Relaxed structures: Ta3NbVN5

In Ta3NbVN5, every Nb atom was replaced by Ti, Zr or Ru. Each began in the structure of Ta3NbVN5, and the atoms and the lattice relaxed within its symmetry.

Ta3NbVN5 (P3m1), relaxed in r2SCAN (our DFT code):
{"group": "P3m1", "cell": {"a": 2.91, "c": 14.163}, "sites": [["N", "1c", "2/3", "1/3", 0.2009], ["N", "1c", "2/3", "1/3", 0.4042], ["N", "1c", "2/3", "1/3", 0.6077], ["N", "1c", "2/3", "1/3", 0.7923], ["N", "1c", "2/3", "1/3", 0.9951], ["Nb", "1a", 0, 0, 0.0978], ["Ta", "1a", 0, 0, 0.3021], ["Ta", "1a", 0, 0, 0.5067], ["Ta", "1a", 0, 0, 0.8934], ["V", "1a", 0, 0, 0.7]]}

Ta3NbVN5 (P3m1), relaxed in PBEsol (our DFT code):
{"group": "P3m1", "cell": {"a": 2.895, "c": 14.093}, "sites": [["N", "1c", "2/3", "1/3", 0.2006], ["N", "1c", "2/3", "1/3", 0.4041], ["N", "1c", "2/3", "1/3", 0.608], ["N", "1c", "2/3", "1/3", 0.7921], ["N", "1c", "2/3", "1/3", 0.9953], ["Nb", "1a", 0, 0, 0.0978], ["Ta", "1a", 0, 0, 0.302], ["Ta", "1a", 0, 0, 0.5067], ["Ta", "1a", 0, 0, 0.8934], ["V", "1a", 0, 0, 0.7001]]}

Ta3NbVN5 (P3m1), relaxed in r2SCAN-L (VASP):
{"group": "P3m1", "cell": {"a": 2.919, "c": 14.22}, "sites": [["N", "1c", "2/3", "1/3", 0.2005], ["N", "1c", "2/3", "1/3", 0.4041], ["N", "1c", "2/3", "1/3", 0.6078], ["N", "1c", "2/3", "1/3", 0.7922], ["N", "1c", "2/3", "1/3", 0.9954], ["Nb", "1a", 0, 0, 0.0978], ["Ta", "1a", 0, 0, 0.3019], ["Ta", "1a", 0, 0, 0.5067], ["Ta", "1a", 0, 0, 0.8935], ["V", "1a", 0, 0, 0.7001]]}

Ta3NbVN5 (P3m1), relaxed in r2SCAN+SOC (our DFT code):
{"group": "P3m1", "cell": {"a": 2.909, "c": 14.159}, "sites": [["N", "1c", "2/3", "1/3", 0.2009], ["N", "1c", "2/3", "1/3", 0.4042], ["N", "1c", "2/3", "1/3", 0.6076], ["N", "1c", "2/3", "1/3", 0.7923], ["N", "1c", "2/3", "1/3", 0.995], ["Nb", "1a", 0, 0, 0.0978], ["Ta", "1a", 0, 0, 0.3021], ["Ta", "1a", 0, 0, 0.5066], ["Ta", "1a", 0, 0, 0.8934], ["V", "1a", 0, 0, 0.7]]}

Ta3NbVN5 (P3m1), relaxed in HSE06 (our DFT code):
{"group": "P3m1", "cell": {"a": 2.897, "c": 14.096}, "sites": [["N", "1c", "2/3", "1/3", 0.2002], ["N", "1c", "2/3", "1/3", 0.4042], ["N", "1c", "2/3", "1/3", 0.6085], ["N", "1c", "2/3", "1/3", 0.7917], ["N", "1c", "2/3", "1/3", 0.9955], ["Nb", "1a", 0, 0, 0.0977], ["Ta", "1a", 0, 0, 0.3019], ["Ta", "1a", 0, 0, 0.5068], ["Ta", "1a", 0, 0, 0.8934], ["V", "1a", 0, 0, 0.7001]]}

Ta3NbVN5 (P3m1), relaxed in HISS (our DFT code):
{"group": "P3m1", "cell": {"a": 2.888, "c": 14.047}, "sites": [["N", "1c", "2/3", "1/3", 0.2002], ["N", "1c", "2/3", "1/3", 0.4044], ["N", "1c", "2/3", "1/3", 0.6088], ["N", "1c", "2/3", "1/3", 0.7914], ["N", "1c", "2/3", "1/3", 0.9953], ["Nb", "1a", 0, 0, 0.0977], ["Ta", "1a", 0, 0, 0.302], ["Ta", "1a", 0, 0, 0.507], ["Ta", "1a", 0, 0, 0.8932], ["V", "1a", 0, 0, 0.7001]]}

Ta3TiVN5 (P3m1), relaxed in PBEsol (our DFT code):
{"group": "P3m1", "cell": {"a": 2.883, "c": 13.899}, "sites": [["N", "1c", "2/3", "1/3", 0.1967], ["N", "1c", "2/3", "1/3", 0.4016], ["N", "1c", "2/3", "1/3", 0.6083], ["N", "1c", "2/3", "1/3", 0.7943], ["N", "1c", "2/3", "1/3", 0.999], ["Ta", "1a", 0, 0, 0.2972], ["Ta", "1a", 0, 0, 0.5052], ["Ta", "1a", 0, 0, 0.8982], ["Ti", "1a", 0, 0, 0.0978], ["V", "1a", 0, 0, 0.7017]]}

Ta3TiVN5 (P3m1), relaxed in r2SCAN+SOC (our DFT code):
{"group": "P3m1", "cell": {"a": 2.897, "c": 13.962}, "sites": [["N", "1c", "2/3", "1/3", 0.1967], ["N", "1c", "2/3", "1/3", 0.4016], ["N", "1c", "2/3", "1/3", 0.6079], ["N", "1c", "2/3", "1/3", 0.7946], ["N", "1c", "2/3", "1/3", 0.999], ["Ta", "1a", 0, 0, 0.2973], ["Ta", "1a", 0, 0, 0.5051], ["Ta", "1a", 0, 0, 0.8982], ["Ti", "1a", 0, 0, 0.0979], ["V", "1a", 0, 0, 0.7016]]}

Ta3TiVN5 (P3m1), relaxed in HSE06 (our DFT code):
{"group": "P3m1", "cell": {"a": 2.886, "c": 13.9}, "sites": [["N", "1c", "2/3", "1/3", 0.1961], ["N", "1c", "2/3", "1/3", 0.4017], ["N", "1c", "2/3", "1/3", 0.6088], ["N", "1c", "2/3", "1/3", 0.7939], ["N", "1c", "2/3", "1/3", 0.9994], ["Ta", "1a", 0, 0, 0.2972], ["Ta", "1a", 0, 0, 0.5053], ["Ta", "1a", 0, 0, 0.8981], ["Ti", "1a", 0, 0, 0.0978], ["V", "1a", 0, 0, 0.7016]]}

Ta3TiVN5 (P3m1), relaxed in HISS (our DFT code):
{"group": "P3m1", "cell": {"a": 2.877, "c": 13.848}, "sites": [["N", "1c", "2/3", "1/3", 0.196], ["N", "1c", "2/3", "1/3", 0.4019], ["N", "1c", "2/3", "1/3", 0.609], ["N", "1c", "2/3", "1/3", 0.7937], ["N", "1c", "2/3", "1/3", 0.9994], ["Ta", "1a", 0, 0, 0.2973], ["Ta", "1a", 0, 0, 0.5055], ["Ta", "1a", 0, 0, 0.898], ["Ti", "1a", 0, 0, 0.0977], ["V", "1a", 0, 0, 0.7017]]}

Ta3ZrVN5 (P3m1), relaxed in PBEsol (our DFT code):
{"group": "P3m1", "cell": {"a": 2.921, "c": 14.157}, "sites": [["N", "1c", "2/3", "1/3", 0.2074], ["N", "1c", "2/3", "1/3", 0.4061], ["N", "1c", "2/3", "1/3", 0.6075], ["N", "1c", "2/3", "1/3", 0.7903], ["N", "1c", "2/3", "1/3", 0.9886], ["Ta", "1a", 0, 0, 0.3041], ["Ta", "1a", 0, 0, 0.5073], ["Ta", "1a", 0, 0, 0.8915], ["V", "1a", 0, 0, 0.6994], ["Zr", "1a", 0, 0, 0.0979]]}

Ta3ZrVN5 (P3m1), relaxed in r2SCAN-L (VASP):
{"group": "P3m1", "cell": {"a": 2.947, "c": 14.291}, "sites": [["N", "1c", "2/3", "1/3", 0.2074], ["N", "1c", "2/3", "1/3", 0.4062], ["N", "1c", "2/3", "1/3", 0.6074], ["N", "1c", "2/3", "1/3", 0.7904], ["N", "1c", "2/3", "1/3", 0.9885], ["Ta", "1a", 0, 0, 0.3041], ["Ta", "1a", 0, 0, 0.5073], ["Ta", "1a", 0, 0, 0.8915], ["V", "1a", 0, 0, 0.6994], ["Zr", "1a", 0, 0, 0.0979]]}

Ta3ZrVN5 (P3m1), relaxed in r2SCAN+SOC (our DFT code):
{"group": "P3m1", "cell": {"a": 2.936, "c": 14.227}, "sites": [["N", "1c", "2/3", "1/3", 0.2077], ["N", "1c", "2/3", "1/3", 0.4062], ["N", "1c", "2/3", "1/3", 0.6071], ["N", "1c", "2/3", "1/3", 0.7905], ["N", "1c", "2/3", "1/3", 0.9883], ["Ta", "1a", 0, 0, 0.3042], ["Ta", "1a", 0, 0, 0.5072], ["Ta", "1a", 0, 0, 0.8914], ["V", "1a", 0, 0, 0.6993], ["Zr", "1a", 0, 0, 0.0979]]}

Ta3ZrVN5 (P3m1), relaxed in HSE06 (our DFT code):
{"group": "P3m1", "cell": {"a": 2.926, "c": 14.154}, "sites": [["N", "1c", "2/3", "1/3", 0.2067], ["N", "1c", "2/3", "1/3", 0.406], ["N", "1c", "2/3", "1/3", 0.608], ["N", "1c", "2/3", "1/3", 0.7901], ["N", "1c", "2/3", "1/3", 0.989], ["Ta", "1a", 0, 0, 0.3039], ["Ta", "1a", 0, 0, 0.5073], ["Ta", "1a", 0, 0, 0.8916], ["V", "1a", 0, 0, 0.6995], ["Zr", "1a", 0, 0, 0.0978]]}

Ta3ZrVN5 (P3m1), relaxed in HISS (our DFT code):
{"group": "P3m1", "cell": {"a": 2.918, "c": 14.105}, "sites": [["N", "1c", "2/3", "1/3", 0.2066], ["N", "1c", "2/3", "1/3", 0.4063], ["N", "1c", "2/3", "1/3", 0.6083], ["N", "1c", "2/3", "1/3", 0.7898], ["N", "1c", "2/3", "1/3", 0.9889], ["Ta", "1a", 0, 0, 0.304], ["Ta", "1a", 0, 0, 0.5075], ["Ta", "1a", 0, 0, 0.8913], ["V", "1a", 0, 0, 0.6995], ["Zr", "1a", 0, 0, 0.0978]]}

Ta3RuVN5 (P3m1), unstable to distortion according to a learned potential, relaxed in PBEsol (our DFT code):
{"group": "P3m1", "cell": {"a": 2.89, "c": 14.031}, "sites": [["N", "1c", "2/3", "1/3", 0.2096], ["N", "1c", "2/3", "1/3", 0.4044], ["N", "1c", "2/3", "1/3", 0.6081], ["N", "1c", "2/3", "1/3", 0.7914], ["N", "1c", "2/3", "1/3", 0.9864], ["Ru", "1a", 0, 0, 0.0978], ["Ta", "1a", 0, 0, 0.2989], ["Ta", "1a", 0, 0, 0.5062], ["Ta", "1a", 0, 0, 0.8964], ["V", "1a", 0, 0, 0.7008]]}

Ta3RuVN5 (P3m1), unstable to distortion according to a learned potential, relaxed in r2SCAN+SOC (our DFT code):
{"group": "P3m1", "cell": {"a": 2.906, "c": 14.106}, "sites": [["N", "1c", "2/3", "1/3", 0.2112], ["N", "1c", "2/3", "1/3", 0.4046], ["N", "1c", "2/3", "1/3", 0.6076], ["N", "1c", "2/3", "1/3", 0.7915], ["N", "1c", "2/3", "1/3", 0.985], ["Ru", "1a", 0, 0, 0.0977], ["Ta", "1a", 0, 0, 0.2992], ["Ta", "1a", 0, 0, 0.5062], ["Ta", "1a", 0, 0, 0.8963], ["V", "1a", 0, 0, 0.7006]]}

Ta3RuVN5 (P3m1), unstable to distortion according to a learned potential, relaxed in HSE06 (our DFT code):
{"group": "P3m1", "cell": {"a": 2.895, "c": 14.062}, "sites": [["N", "1c", "2/3", "1/3", 0.2126], ["N", "1c", "2/3", "1/3", 0.405], ["N", "1c", "2/3", "1/3", 0.6085], ["N", "1c", "2/3", "1/3", 0.7906], ["N", "1c", "2/3", "1/3", 0.9833], ["Ru", "1a", 0, 0, 0.0976], ["Ta", "1a", 0, 0, 0.2993], ["Ta", "1a", 0, 0, 0.5066], ["Ta", "1a", 0, 0, 0.896], ["V", "1a", 0, 0, 0.7005]]}

Ta3RuVN5 (P3m1), unstable to distortion according to a learned potential, relaxed in HISS (our DFT code) (doubtful: this method may have relaxed the cell to another structure than the given one):
{"group": "P3m1", "cell": {"a": 2.907, "c": 13.911}, "sites": [["N", "1c", "2/3", "1/3", 0.0011], ["N", "1c", "2/3", "1/3", 0.2105], ["N", "1c", "2/3", "1/3", 0.4039], ["N", "1c", "2/3", "1/3", 0.6086], ["N", "1c", "2/3", "1/3", 0.7933], ["Ru", "1a", 0, 0, 0.0849], ["Ta", "1a", 0, 0, 0.2969], ["Ta", "1a", 0, 0, 0.5056], ["Ta", "1a", 0, 0, 0.8951], ["V", "1a", 0, 0, 0.7002]]}

Ta3ZrVN5 (P3m1), held on the lattice of Ta3NbVN5, relaxed in r2SCAN (our DFT code):
{"group": "P3m1", "cell": {"a": 2.91, "c": 14.163}, "sites": [["N", "1c", "2/3", "1/3", 0.2074], ["N", "1c", "2/3", "1/3", 0.4062], ["N", "1c", "2/3", "1/3", 0.6076], ["N", "1c", "2/3", "1/3", 0.7902], ["N", "1c", "2/3", "1/3", 0.9885], ["Ta", "1a", 0, 0, 0.3042], ["Ta", "1a", 0, 0, 0.5073], ["Ta", "1a", 0, 0, 0.8914], ["V", "1a", 0, 0, 0.6994], ["Zr", "1a", 0, 0, 0.0979]]}

Ta3ZrVN5 (P3m1), held on the lattice of Ta3NbVN5, relaxed in PBEsol (our DFT code):
{"group": "P3m1", "cell": {"a": 2.895, "c": 14.093}, "sites": [["N", "1c", "2/3", "1/3", 0.2071], ["N", "1c", "2/3", "1/3", 0.4061], ["N", "1c", "2/3", "1/3", 0.6079], ["N", "1c", "2/3", "1/3", 0.79], ["N", "1c", "2/3", "1/3", 0.9887], ["Ta", "1a", 0, 0, 0.304], ["Ta", "1a", 0, 0, 0.5073], ["Ta", "1a", 0, 0, 0.8915], ["V", "1a", 0, 0, 0.6994], ["Zr", "1a", 0, 0, 0.0979]]}

Ta3ZrVN5 (P3m1), held on the lattice of Ta3NbVN5, relaxed in r2SCAN+SOC (our DFT code):
{"group": "P3m1", "cell": {"a": 2.909, "c": 14.159}, "sites": [["N", "1c", "2/3", "1/3", 0.2074], ["N", "1c", "2/3", "1/3", 0.4062], ["N", "1c", "2/3", "1/3", 0.6076], ["N", "1c", "2/3", "1/3", 0.7902], ["N", "1c", "2/3", "1/3", 0.9885], ["Ta", "1a", 0, 0, 0.3042], ["Ta", "1a", 0, 0, 0.5073], ["Ta", "1a", 0, 0, 0.8914], ["V", "1a", 0, 0, 0.6994], ["Zr", "1a", 0, 0, 0.0979]]}

Ta3ZrVN5 (P3m1), held on the lattice of Ta3NbVN5, relaxed in HSE06 (our DFT code):
{"group": "P3m1", "cell": {"a": 2.897, "c": 14.097}, "sites": [["N", "1c", "2/3", "1/3", 0.2065], ["N", "1c", "2/3", "1/3", 0.406], ["N", "1c", "2/3", "1/3", 0.6084], ["N", "1c", "2/3", "1/3", 0.7898], ["N", "1c", "2/3", "1/3", 0.9892], ["Ta", "1a", 0, 0, 0.3038], ["Ta", "1a", 0, 0, 0.5074], ["Ta", "1a", 0, 0, 0.8916], ["V", "1a", 0, 0, 0.6995], ["Zr", "1a", 0, 0, 0.0978]]}

Ta3ZrVN5 (P3m1), held on the lattice of Ta3NbVN5, relaxed in HISS (our DFT code):
{"group": "P3m1", "cell": {"a": 2.888, "c": 14.047}, "sites": [["N", "1c", "2/3", "1/3", 0.2064], ["N", "1c", "2/3", "1/3", 0.4063], ["N", "1c", "2/3", "1/3", 0.6087], ["N", "1c", "2/3", "1/3", 0.7895], ["N", "1c", "2/3", "1/3", 0.9891], ["Ta", "1a", 0, 0, 0.304], ["Ta", "1a", 0, 0, 0.5076], ["Ta", "1a", 0, 0, 0.8913], ["V", "1a", 0, 0, 0.6995], ["Zr", "1a", 0, 0, 0.0977]]}
